Relaxed structures: CrGaF5

Biaxial strain was applied to CrGaF5 in the (010) plane. Positive strain is tensile. Indices refer to the conventional cell of the ordered crystal (Immm). The atoms and the rest of the lattice relaxed, so that the only stress is the imposed one.

CrGaF5 (Immm), spin-polarized, unstable to distortion according to a learned potential, relaxed in PBEsol (VASP):
{"group": "Immm", "cell": {"a": 3.748, "b": 6.269, "c": 7.642}, "sites": [["Cr", "2a", 0, 0, 0], ["F", "2d", 0, 0.5, 0], ["F", "4h", 0, 0.3039, 0.5], ["F", "4i", 0, 0, 0.2525], ["Ga", "2c", 0, 0, 0.5]]}

CrGaF5 (Immm), +1.5% biaxial strain in the (010) plane, spin-polarized, relaxed in PBEsol (VASP):
{"group": "Immm", "cell": {"a": 3.804, "b": 6.219, "c": 7.757}, "sites": [["Cr", "2a", 0, 0, 0], ["F", "2d", 0, 0.5, 0], ["F", "4h", 0, 0.3042, 0.5], ["F", "4i", 0, 0, 0.2522], ["Ga", "2c", 0, 0, 0.5]]}

CrGaF5 (Immm), +3% biaxial strain in the (010) plane, spin-polarized, relaxed in PBEsol (VASP):
{"group": "Immm", "cell": {"a": 3.861, "b": 6.172, "c": 7.872}, "sites": [["Cr", "2a", 0, 0, 0], ["F", "2d", 0, 0.5, 0], ["F", "4h", 0, 0.3043, 0.5], ["F", "4i", 0, 0, 0.2516], ["Ga", "2c", 0, 0, 0.5]]}

CrGaF5 (Immm), +4.5% biaxial strain in the (010) plane, spin-polarized, relaxed in PBEsol (VASP):
{"group": "Immm", "cell": {"a": 3.917, "b": 6.129, "c": 7.987}, "sites": [["Cr", "2a", 0, 0, 0], ["F", "2d", 0, 0.5, 0], ["F", "4h", 0, 0.3043, 0.5], ["F", "4i", 0, 0, 0.2509], ["Ga", "2c", 0, 0, 0.5]]}

CrGaF5 (Immm), +4.5% biaxial strain in the (010) plane, other dimensions held, spin-polarized, relaxed in PBEsol (VASP):
{"group": "Immm", "cell": {"a": 3.917, "b": 6.269, "c": 7.987}, "sites": [["Cr", "2a", 0, 0, 0], ["F", "2d", 0, 0.5, 0], ["F", "4h", 0, 0.301, 0.5], ["F", "4i", 0, 0, 0.2511], ["Ga", "2c", 0, 0, 0.5]]}
